HfAu5Al (P4/mmm)

This crystal was built from HfPt5Al (P4/mmm) by replacing Pt by Au.

The geometry is from r2SCAN (our DFT code, 500 eV cutoff) under symmetry constraints. Values from PBEsol (our DFT code) and the machine-learned potential SevenNet-0 follow a separate relaxation.

Computing times, on virtual CPUs of a shared AMD EPYC server
Method | k-points | One run
r2SCAN (our DFT code) | 10×10×5 | 55 s on 1 CPU
PBEsol (our DFT code) | 10×10×5 | 48 s on 1 CPU
rSCAN (GPAW) | 10×10×5 | not given
M11-L (VASP) | 10×10×5 | not given
HSE06 (our DFT code) | 8×8×4 | 78 s on 6 CPUs
HSE12s (our DFT code) | 8×8×4 | 62 s on 6 CPUs
SevenNet-0 | n/a | under 1 s on 1 CPU
One run is the wall time to compute the 7-atom cell from scratch, at fixed geometry with those k-points, plus any analysis of its bands, orbitals and charges, which differs between methods.

The resistivity is only the part that phonons cause in a perfect, ordered crystal, by the Boltzmann equation with harmonic phonons and no thermal expansion. In tests, half of 74 compounds measured 1.1 to 2 times r2SCAN's value, or 1.2 to 2.1 times PBEsol's, in part from their defects. A quarter measured more, carbides often several times as much, and a few about a third less than was computed. Spin-orbit coupling is left out, and can matter with Au or Hf: in tests with Ta, W, Re, Ir and Pt, leaving it out put the resistivity 4 to 36% low. The mean over directions is the inverse of the mean conductivity, and is near a polycrystal's value.

The crystal is tetragonal (P4/mmm). Its primitive cell in fractional coordinates:
a, b, c = 4.309, 4.309, 6.893 Å; α, β, γ = 90°, 90°, 90°
Al 0.5 0.5 0.5
Hf 0 0 0
Au 0.5 0.5 0
Au 0 0.5 0.286
Au 0 0.5 0.714
Au 0.5 0 0.286
Au 0.5 0 0.714

Method | Formation energy (eV/atom) | Volume per atom (Å³) | Resistivity from phonons at 300 K (mean over directions), in μΩ cm | Bulk modulus (GPa)
r2SCAN | −0.317 | 18.28 | 28.67 | n/a
PBEsol | −0.325 | 17.92 | 26.02 | 149
SevenNet-0 | −0.410 | 18.58 | n/a | 114

It has no band gap in r2SCAN. It has none in HSE06 or HSE12s either.

At 0 K, r2SCAN finds no imaginary vibration in a supercell of 126 atoms, though SevenNet-0 finds a vibration that is very soft or unstable.